Relaxed structures: Sc5Ag4Al

Films of Sc5Ag4Al with (110) faces were cut to different thicknesses. Each has the bulk's composition, and bare surfaces. The in-plane lattice was held at the bulk's, and all atoms relaxed.

Sc5Ag4Al (P4/mmm), relaxed in r2SCAN+D3(BJ):
{"group": "P4/mmm", "cell": {"a": 3.384, "c": 16.959}, "sites": [["Ag", "2h", 0.5, 0.5, 0.0987], ["Ag", "2h", 0.5, 0.5, 0.3029], ["Al", "1d", 0.5, 0.5, 0.5], ["Sc", "1a", 0, 0, 0], ["Sc", "2g", 0, 0, 0.2], ["Sc", "2g", 0, 0, 0.4001]]}

The (110) surface of Sc5Ag4Al (P4/mmm), 4.8 Å film, relaxed in r2SCAN:
20
Lattice="17.0822 0 0 0 4.8198 0 0 0 15.3877" pbc="T T F"
Al 8.541 0 6.216
Sc 0 2.41 6.503
Sc 3.432 2.41 6.543
Sc 7.001 2.41 6.509
Sc 10.081 2.41 6.509
Sc 13.65 2.41 6.543
Ag 1.7 0 6.674
Ag 5.233 0 6.724
Ag 11.849 0 6.724
Ag 15.382 0 6.674
Ag 1.7 2.41 8.714
Ag 5.233 2.41 8.664
Ag 11.849 2.41 8.664
Ag 15.382 2.41 8.714
Sc 3.432 0 8.845
Sc 13.65 0 8.845
Sc 0 0 8.885
Sc 7.001 0 8.879
Sc 10.081 0 8.879
Al 8.541 2.41 9.172

The (110) surface of Sc5Ag4Al (P4/mmm), 4.8 Å film, relaxed in PBEsol:
20
Lattice="16.9168 0 0 0 4.7756 0 0 0 15.3877" pbc="T T F"
Al 8.458 0 6.331
Sc 0 2.388 6.493
Sc 3.405 2.388 6.535
Sc 6.897 2.388 6.464
Sc 10.02 2.388 6.464
Sc 13.512 2.388 6.535
Ag 1.685 0 6.702
Ag 5.187 0 6.743
Ag 11.73 0 6.743
Ag 15.232 0 6.702
Ag 5.187 2.388 8.644
Ag 11.73 2.388 8.644
Ag 1.685 2.388 8.686
Ag 15.232 2.388 8.686
Sc 0 0 8.894
Sc 3.405 0 8.853
Sc 6.897 0 8.924
Sc 10.02 0 8.924
Sc 13.512 0 8.853
Al 8.458 2.388 9.056

The (110) surface of Sc5Ag4Al (P4/mmm), 4.8 Å film, relaxed in r2SCAN+D3(BJ):
20
Lattice="16.9606 0 0 0 4.786 0 0 0 15.3877" pbc="T T F"
Al 8.48 0 6.226
Sc 0 2.393 6.476
Sc 3.4 2.393 6.525
Sc 6.939 2.393 6.495
Sc 10.021 2.393 6.495
Sc 13.56 2.393 6.525
Ag 1.683 0 6.678
Ag 5.184 0 6.723
Ag 11.777 0 6.723
Ag 15.278 0 6.678
Ag 1.683 2.393 8.71
Ag 5.184 2.393 8.664
Ag 11.777 2.393 8.664
Ag 15.278 2.393 8.71
Sc 0 0 8.912
Sc 3.4 0 8.862
Sc 6.939 0 8.893
Sc 10.021 0 8.893
Sc 13.56 0 8.862
Al 8.48 2.393 9.162

The (110) surface of Sc5Ag4Al (P4/mmm), 7.2 Å film, relaxed in r2SCAN:
30
Lattice="17.0822 0 0 0 4.8198 0 0 0 17.7755" pbc="T T F"
Al 8.541 0 6.379
Sc 0 2.41 6.448
Sc 6.887 2.41 6.457
Sc 10.195 2.41 6.457
Ag 1.715 0 6.641
Ag 15.367 0 6.641
Sc 3.416 2.41 6.554
Sc 13.667 2.41 6.554
Ag 5.196 0 6.676
Ag 11.886 0 6.676
Sc 0 0 8.888
Sc 3.441 0 8.888
Sc 6.877 0 8.888
Sc 10.206 0 8.888
Sc 13.641 0 8.888
Ag 1.617 2.41 8.888
Ag 5.243 2.41 8.888
Al 8.541 2.41 8.888
Ag 11.839 2.41 8.888
Ag 15.465 2.41 8.888
Ag 1.715 0 11.134
Ag 5.196 0 11.1
Ag 11.886 0 11.1
Ag 15.367 0 11.134
Sc 3.416 2.41 11.222
Sc 13.667 2.41 11.222
Sc 0 2.41 11.328
Sc 6.887 2.41 11.318
Sc 10.195 2.41 11.318
Al 8.541 0 11.396

The (110) surface of Sc5Ag4Al (P4/mmm), 7.2 Å film, relaxed in PBEsol:
30
Lattice="16.9168 0 0 0 4.7756 0 0 0 17.7755" pbc="T T F"
Al 8.458 0 6.414
Sc 0 2.388 6.47
Sc 6.806 2.388 6.477
Sc 10.111 2.388 6.477
Sc 3.386 2.388 6.561
Sc 13.531 2.388 6.561
Ag 1.701 0 6.667
Ag 5.141 0 6.696
Ag 11.775 0 6.696
Ag 15.216 0 6.667
Sc 0 0 8.888
Sc 3.407 0 8.888
Sc 6.806 0 8.888
Sc 10.11 0 8.888
Sc 13.51 0 8.888
Ag 1.609 2.388 8.888
Ag 5.183 2.388 8.888
Al 8.458 2.388 8.888
Ag 11.733 2.388 8.888
Ag 15.308 2.388 8.888
Ag 1.701 0 11.109
Ag 5.141 0 11.079
Ag 11.775 0 11.079
Ag 15.216 0 11.109
Sc 3.386 2.388 11.215
Sc 13.531 2.388 11.215
Sc 0 2.388 11.306
Sc 6.806 2.388 11.298
Sc 10.111 2.388 11.298
Al 8.458 0 11.361

The (110) surface of Sc5Ag4Al (P4/mmm), 7.2 Å film, relaxed in r2SCAN+D3(BJ):
30
Lattice="16.9606 0 0 0 4.786 0 0 0 17.7755" pbc="T T F"
Al 8.48 0 6.393
Sc 0 2.393 6.434
Sc 3.385 2.393 6.532
Sc 6.827 2.393 6.456
Sc 10.134 2.393 6.456
Sc 13.576 2.393 6.532
Ag 1.699 0 6.636
Ag 15.261 0 6.636
Ag 5.149 0 6.676
Ag 11.812 0 6.676
Sc 0 0 8.888
Sc 3.407 0 8.888
Sc 6.82 0 8.888
Sc 10.141 0 8.888
Sc 13.554 0 8.888
Ag 1.607 2.393 8.888
Ag 5.188 2.393 8.888
Al 8.48 2.393 8.888
Ag 11.773 2.393 8.888
Ag 15.354 2.393 8.888
Ag 1.699 0 11.14
Ag 5.149 0 11.099
Ag 11.812 0 11.099
Ag 15.261 0 11.14
Sc 3.385 2.393 11.244
Sc 13.576 2.393 11.244
Sc 0 2.393 11.342
Sc 6.827 2.393 11.319
Sc 10.134 2.393 11.319
Al 8.48 0 11.383

The (110) surface of Sc5Ag4Al (P4/mmm), 9.6 Å film, relaxed in r2SCAN:
40
Lattice="17.0822 0 0 0 4.8198 0 0 0 20.1632" pbc="T T F"
Al 8.541 0 6.401
Sc 0 2.41 6.424
Sc 3.419 2.41 6.504
Sc 6.872 2.41 6.466
Sc 10.21 2.41 6.466
Sc 13.663 2.41 6.504
Ag 1.714 0 6.643
Ag 15.368 0 6.643
Ag 5.172 0 6.662
Ag 11.91 0 6.662
Ag 1.644 2.41 8.782
Ag 5.207 2.41 8.827
Ag 11.875 2.41 8.827
Ag 15.438 2.41 8.782
Sc 0 0 8.899
Sc 3.423 0 8.911
Sc 6.846 0 8.893
Sc 10.237 0 8.893
Sc 13.659 0 8.911
Al 8.541 2.41 8.875
Ag 5.207 0 11.336
Al 8.541 0 11.288
Ag 11.875 0 11.336
Sc 0 2.41 11.264
Sc 3.423 2.41 11.253
Sc 6.846 2.41 11.27
Sc 10.237 2.41 11.27
Sc 13.659 2.41 11.253
Ag 1.644 0 11.381
Ag 15.438 0 11.381
Ag 1.714 2.41 13.521
Ag 5.172 2.41 13.502
Ag 11.91 2.41 13.502
Ag 15.368 2.41 13.521
Sc 0 0 13.739
Sc 3.419 0 13.659
Sc 6.872 0 13.697
Sc 10.21 0 13.697
Sc 13.663 0 13.659
Al 8.541 2.41 13.762

The (110) surface of Sc5Ag4Al (P4/mmm), 9.6 Å film, relaxed in PBEsol:
40
Lattice="16.9168 0 0 0 4.7756 0 0 0 20.1632" pbc="T T F"
Sc 0 2.388 6.446
Al 8.458 0 6.459
Sc 3.388 2.388 6.517
Sc 6.791 2.388 6.476
Sc 10.125 2.388 6.476
Sc 13.529 2.388 6.517
Ag 1.698 0 6.69
Ag 5.12 0 6.707
Ag 11.796 0 6.707
Ag 15.219 0 6.69
Ag 1.635 2.388 8.769
Ag 5.15 2.388 8.812
Ag 11.767 2.388 8.812
Ag 15.282 2.388 8.769
Sc 0 0 8.927
Sc 3.39 0 8.931
Sc 6.778 0 8.925
Sc 10.139 0 8.925
Sc 13.526 0 8.931
Al 8.458 2.388 8.853
Sc 0 2.388 11.237
Sc 3.39 2.388 11.232
Sc 6.778 2.388 11.239
Sc 10.139 2.388 11.239
Sc 13.526 2.388 11.232
Al 8.458 0 11.31
Ag 1.635 0 11.394
Ag 5.15 0 11.351
Ag 11.767 0 11.351
Ag 15.282 0 11.394
Ag 1.698 2.388 13.473
Ag 5.12 2.388 13.456
Ag 11.796 2.388 13.456
Ag 15.219 2.388 13.473
Sc 3.388 0 13.646
Sc 13.529 0 13.646
Sc 0 0 13.718
Sc 6.791 0 13.687
Sc 10.125 0 13.687
Al 8.458 2.388 13.704

The (110) surface of Sc5Ag4Al (P4/mmm), 9.6 Å film, relaxed in r2SCAN+D3(BJ):
40
Lattice="16.9606 0 0 0 4.786 0 0 0 20.1632" pbc="T T F"
Al 8.48 0 6.428
Sc 0 2.393 6.401
Sc 3.389 2.393 6.481
Sc 6.811 2.393 6.466
Sc 10.15 2.393 6.466
Sc 13.572 2.393 6.481
Ag 1.695 0 6.646
Ag 15.266 0 6.646
Ag 5.128 0 6.672
Ag 11.833 0 6.672
Ag 1.632 2.393 8.769
Ag 5.152 2.393 8.83
Ag 11.809 2.393 8.83
Ag 15.329 2.393 8.769
Sc 0 0 8.912
Sc 3.387 0 8.917
Sc 6.79 0 8.907
Sc 10.17 0 8.907
Sc 13.574 0 8.917
Al 8.48 2.393 8.868
Sc 3.387 2.393 11.246
Sc 13.574 2.393 11.246
Ag 5.152 0 11.334
Al 8.48 0 11.295
Ag 11.809 0 11.334
Sc 0 2.393 11.251
Sc 6.79 2.393 11.257
Sc 10.17 2.393 11.257
Ag 1.632 0 11.395
Ag 15.329 0 11.395
Ag 1.695 2.393 13.517
Ag 5.128 2.393 13.491
Ag 11.833 2.393 13.491
Ag 15.266 2.393 13.517
Sc 3.389 0 13.682
Sc 6.811 0 13.697
Sc 10.15 0 13.697
Sc 13.572 0 13.682
Al 8.48 2.393 13.735
Sc 0 0 13.762
